Computed properties of GaAl3SeTe5 (Pm)

This crystal was derived from InSb3SeTe5 (Pm; itself made from Sb2Te3 by substitution) by replacing In by Ga, then replacing Sb by Al.

We optimised the atoms and lattice with plane-wave r2SCAN+rVV10 in our DFT code, keeping the symmetry. We then ran the hybrid HSE06 (our DFT code) and SCAN+rVV10 (VASP) on the result. For comparison we relaxed it with rVV10 (our DFT code).

Computing times, on virtual CPUs of a shared Intel Xeon server
Method | k-points | One run
r2SCAN+rVV10 (our DFT code) | 5×8×3 | 2.3 min on 2 CPUs
rVV10 (our DFT code) | 5×8×3 | 3 min on 1 CPU
SCAN+rVV10 (VASP) | 5×8×3 | not given
r2SCAN+SOC (our DFT code) | 5×8×3 | 4.7 min on 2 CPUs
HSE06 (our DFT code) | 5×8×3 | 2.9 min on 6 CPUs
MN12-SX (VASP) | 3×4×2 | not given
One run is the wall time to compute the 10-atom cell from scratch, at fixed geometry with those k-points, plus any analysis of its bands, orbitals and charges, which differs between methods.

An atom moved by 1.0 Å as the cell relaxed, so its bonds may not be those that it was built with. The cell's proportions changed by 30% as it relaxed. Spin-orbit coupling is left out of the properties listed below, though the crystal holds Te. SCAN+rVV10 is the meta-GGA SCAN with nonlocal correlation for dispersion forces. SCAN+rVV10 typically makes a semiconductor's gap 0.8 eV too narrow. The density of states is a broadened average over interpolated bands, and can be 20% or more from the value at the Fermi level itself.

The crystal is monoclinic (Pm). Its primitive cell in extended XYZ format, in Å:
10
Lattice="7.0657 0 -0.7267 0 4.0228 0 -3.3576 0 10.5775" pbc="T T T"
Se -2.357 0 10.226
Ga 1.77 0 7.788
Al 1.356 0 1.949
Al -1.527 2.011 8.74
Al 4.85 2.011 1.735
Te 3.777 0 3.07
Te -0.727 0 6.967
Te 0.296 2.011 3.316
Te 3.105 2.011 6.614
Te 1.108 2.011 9.79

At 0 K, r2SCAN+rVV10 finds no imaginary vibration at the zone centre.

Band gap (eV): r2SCAN+rVV10 gives 0.21, HSE06 gives 0.52, rVV10 gives 0.00, SCAN+rVV10 gives 0.12
Formation energy (eV/atom): r2SCAN+rVV10 gives −0.499, rVV10 gives −0.392
Volume per atom (Å³): r2SCAN+rVV10 gives 29.08, rVV10 gives 30.11
Density of states at E_F (states/eV per atom): rVV10 gives 0.07
Highest phonon at Γ (cm⁻¹): r2SCAN+rVV10 gives 421, rVV10 gives 392